Sr2Pd4ZnGe3 (P-4m2)

This crystal was built from Sr2Pd4ZnSi3 (P-4m2) by replacing Si by Ge.

Method
r2SCAN: meta-GGA DFT (our DFT code), gave the structure
HSE06: hybrid DFT (our DFT code), relaxed for itself
PBEsol: plane-wave DFT (our DFT code), relaxed for itself
SevenNet-0: machine-learned potential, relaxed for itself

Computing times, on virtual CPUs of a shared AMD EPYC server
Method | k-points | One run
r2SCAN (our DFT code) | 7×7×3 | 64 s on 1 CPU
PBEsol (our DFT code) | 7×7×3 | 36 s on 1 CPU
OFR2 (VASP) | 7×7×3 | not given
LAK (VASP) | 7×7×3 | not given
HSE06 (our DFT code) | 7×7×3 | 59 s on 6 CPUs
SevenNet-0 | n/a | under 1 s on 1 CPU
One run is the wall time to compute the 10-atom cell from scratch, at fixed geometry with those k-points, plus any analysis of its bands, orbitals and charges, which differs between methods.

r2SCAN: This metal's shear constants change too much with the k-mesh or smearing to give. HSE06 tends to make a metal's bands too wide and its moments too large, so a GGA is often nearer to measurement. The density of states is a broadened average over interpolated bands, and can be 20% or more from the value at the Fermi level itself. The k-mesh alone can make changes of about 3% in the density of states, so its trend here is hardly resolved.

Structure
{"space_group": "P-4m2 (No. 115)", "abc_angstrom": [4.423, 4.423, 10.064], "angles": [90, 90, 90], "sites": [["Ge", "1d", 0, 0, 0.5], ["Ge", "2g", 0.5, 0, 0.1234], ["Zn", "1c", 0.5, 0.5, 0.5], ["Sr", "2g", 0, 0.5, 0.251], ["Pd", "1a", 0, 0, 0], ["Pd", "1b", 0.5, 0.5, 0], ["Pd", "2g", 0.5, 0, 0.3734]]}

Properties
Property | Method and value
Formation energy (eV/atom) | r2SCAN gives −0.713, HSE06 gives −0.770, PBEsol gives −0.704, SevenNet-0 gives −0.717
Volume per atom (Å³) | r2SCAN gives 19.69, HSE06 gives 19.80, PBEsol gives 19.24, SevenNet-0 gives 20.24
Bulk modulus (GPa) | r2SCAN gives 92, HSE06 gives 88, PBEsol gives 95, SevenNet-0 gives 83
Density of states at E_F (states/eV per atom) | r2SCAN gives 0.48, HSE06 gives 0.41, PBEsol gives 0.51
Highest phonon at Γ (cm⁻¹) | HSE06 gives 194, PBEsol gives 209, SevenNet-0 gives 178

It has no band gap in r2SCAN. It has none in HSE06 either.

Stability
At 0 K, PBEsol finds no imaginary vibration at the zone centre.